Relaxed structures: Cr2FeAl

In Cr2FeAl, a fraction x of the Cr atoms was replaced by Re. Every composition used one cell of 8 atoms with 4 of these sites, and the atoms and the lattice relaxed.

Cr3ReFe2Al2 (Fmmm), relaxed in r2SCAN:
{"group": "Fmmm", "cell": {"a": 5.767, "b": 7.952, "c": 8.33}, "sites": [["Al", "8c", 0, 0.25, 0.25], ["Cr", "4b", 0, 0, 0.5], ["Cr", "8e", 0.25, 0.25, 0], ["Fe", "8d", 0.25, 0, 0.25], ["Re", "4a", 0, 0, 0]]}

Cr3ReFe2Al2 (Fmmm), relaxed in HSE06:
{"group": "Fmmm", "cell": {"a": 5.726, "b": 7.975, "c": 8.283}, "sites": [["Al", "8c", 0, 0.25, 0.25], ["Cr", "4b", 0, 0, 0.5], ["Cr", "8e", 0.25, 0.25, 0], ["Fe", "8d", 0.25, 0, 0.25], ["Re", "4a", 0, 0, 0]]}

CrReFeAl (Pmmm), relaxed in PBEsol:
{"group": "Pmmm", "cell": {"a": 2.945, "b": 3.99, "c": 4.191}, "sites": [["Al", "1g", 0, 0.5, 0.5], ["Cr", "1a", 0, 0, 0], ["Fe", "1d", 0.5, 0, 0.5], ["Re", "1f", 0.5, 0.5, 0]]}

CrReFeAl (Pmmm), relaxed in r2SCAN:
{"group": "Pmmm", "cell": {"a": 2.945, "b": 4.037, "c": 4.183}, "sites": [["Al", "1g", 0, 0.5, 0.5], ["Cr", "1a", 0, 0, 0], ["Fe", "1d", 0.5, 0, 0.5], ["Re", "1f", 0.5, 0.5, 0]]}

CrReFeAl (Pmmm), relaxed in HSEsol:
{"group": "Pmmm", "cell": {"a": 2.906, "b": 4.024, "c": 4.143}, "sites": [["Al", "1g", 0, 0.5, 0.5], ["Cr", "1a", 0, 0, 0], ["Fe", "1d", 0.5, 0, 0.5], ["Re", "1f", 0.5, 0.5, 0]]}

CrReFeAl (Pmmm), relaxed in HSE06:
{"group": "Pmmm", "cell": {"a": 2.926, "b": 4.06, "c": 4.168}, "sites": [["Al", "1g", 0, 0.5, 0.5], ["Cr", "1a", 0, 0, 0], ["Fe", "1d", 0.5, 0, 0.5], ["Re", "1f", 0.5, 0.5, 0]]}

CrRe3Fe2Al2 (Fmmm), relaxed in r2SCAN:
{"group": "Fmmm", "cell": {"a": 5.974, "b": 8.278, "c": 8.371}, "sites": [["Al", "8c", 0, 0.25, 0.25], ["Cr", "4b", 0, 0, 0.5], ["Fe", "8d", 0.25, 0, 0.25], ["Re", "4a", 0, 0, 0], ["Re", "8e", 0.25, 0.25, 0]]}

CrRe3Fe2Al2 (Fmmm), relaxed in HSE06:
{"group": "Fmmm", "cell": {"a": 5.967, "b": 8.277, "c": 8.332}, "sites": [["Al", "8c", 0, 0.25, 0.25], ["Cr", "4b", 0, 0, 0.5], ["Fe", "8d", 0.25, 0, 0.25], ["Re", "4a", 0, 0, 0], ["Re", "8e", 0.25, 0.25, 0]]}

Re2FeAl (Pmmm), spin-polarized, relaxed in PBEsol:
{"group": "Pmmm", "cell": {"a": 3.035, "b": 4.186, "c": 4.193}, "sites": [["Al", "1g", 0, 0.5, 0.5], ["Fe", "1d", 0.5, 0, 0.5], ["Re", "1a", 0, 0, 0], ["Re", "1f", 0.5, 0.5, 0]]}

Re2FeAl (Pmmm), spin-polarized, relaxed in r2SCAN (doubtful):
{"group": "Pmmm", "cell": {"a": 3.072, "b": 4.219, "c": 4.263}, "sites": [["Al", "1g", 0, 0.5, 0.5], ["Fe", "1f", 0.5, 0.5, 0], ["Re", "1a", 0, 0, 0], ["Re", "1d", 0.5, 0, 0.5]]}

Re2FeAl (Pmmm), spin-polarized, relaxed in HSE06 (doubtful):
{"group": "Pmmm", "cell": {"a": 3.058, "b": 4.243, "c": 4.303}, "sites": [["Al", "1g", 0, 0.5, 0.5], ["Fe", "1f", 0.5, 0.5, 0], ["Re", "1a", 0, 0, 0], ["Re", "1d", 0.5, 0, 0.5]]}
